Zr3Pt2NiSi3 (P3m1)

Zr3Pt2NiSi3 was modelled from Ti3Pt2NiSi3 (P3m1; itself made from TiPtSi by substitution) by replacing Ti by Zr.

Structure relaxed by r2SCAN in the program VASP. Also run on that structure: the hybrid HSE06 (VASP). Relaxed separately: PBEsol (VASP).

Computing times, on virtual CPUs of a shared AMD EPYC server
Method | k-points | One run
r2SCAN (VASP) | 7×7×3 | not given
PBEsol (VASP) | 7×7×3 | not given
TASK (GPAW) | 7×7×3 | 7.3 min on 2 CPUs
DD-RSH-CAM (VASP) | 4×4×1 | not given
HSE06 (VASP) | 4×4×2 | not given
PBEsol+DMFT (w2dynamics) | 10×10×4 | not given
One run is the wall time to compute the 9-atom cell from scratch, at fixed geometry with those k-points, plus any analysis of its bands, orbitals and charges, which differs between methods. One run of DD-RSH-CAM (VASP) leaves out the run for its permittivity. Semilocal runs correct the energies, forces and stresses of HSE06 (VASP) for a coarse k-mesh, and a single run's time leaves them out. DMFT's k-points and times are for primitive cells, which can have fewer atoms, and one run covers its bands and all the iterations of its loop.

The properties listed below are for a state with no moment on Ni. Spin-orbit coupling is left out of the properties listed below, though the crystal holds Pt. The HSE06 k-mesh is coarse, which can put its gap about 0.05 eV off.

data_Zr3Pt2NiSi3
_symmetry_space_group_name_H-M 'P3m1'
_symmetry_Int_Tables_number 156
_cell_length_a 4.25
_cell_length_b 4.25
_cell_length_c 10.412
_cell_angle_alpha 90
_cell_angle_beta 90
_cell_angle_gamma 120
loop_
_atom_site_label
_atom_site_fract_x
_atom_site_fract_y
_atom_site_fract_z
Si1 0 0 0.9936
Si2 0.6667 0.3333 0.3314
Si3 0.3333 0.6667 0.6767
Zr1 0.3333 0.6667 0.1546
Zr2 0 0 0.5007
Zr3 0.6667 0.3333 0.8431
Ni1 0.3333 0.6667 0.9144
Pt1 0 0 0.2466
Pt2 0.6667 0.3333 0.5889

Band gap (eV): r2SCAN gives 1.07, HSE06 gives 1.29, PBEsol gives 0.95
Formation energy (eV/atom): r2SCAN gives −1.042, PBEsol gives −0.985
Volume per atom (Å³): r2SCAN gives 18.10, PBEsol gives 17.78
Bulk modulus (GPa): r2SCAN gives 162, PBEsol gives 164

In r2SCAN the gap is indirect; the valence edge is mainly Zr d and Pt p; the conduction edge is mainly Zr d, Ni d and Pt d. Dynamical mean-field theory (PBEsol+DMFT in w2dynamics; U = 8.5 eV and J = 0.93 eV on Ni d) describes the paramagnet at 600 K. Such results depend on U and J, and a gap is typically 0.6 eV off. The paramagnet is an insulator, whose states are 7% Ni d just below the gap and 14% just above. It has a gap of about 0.9 eV and no large unscreened d moment.

At 0 K, PBEsol finds no imaginary vibration at the zone centre.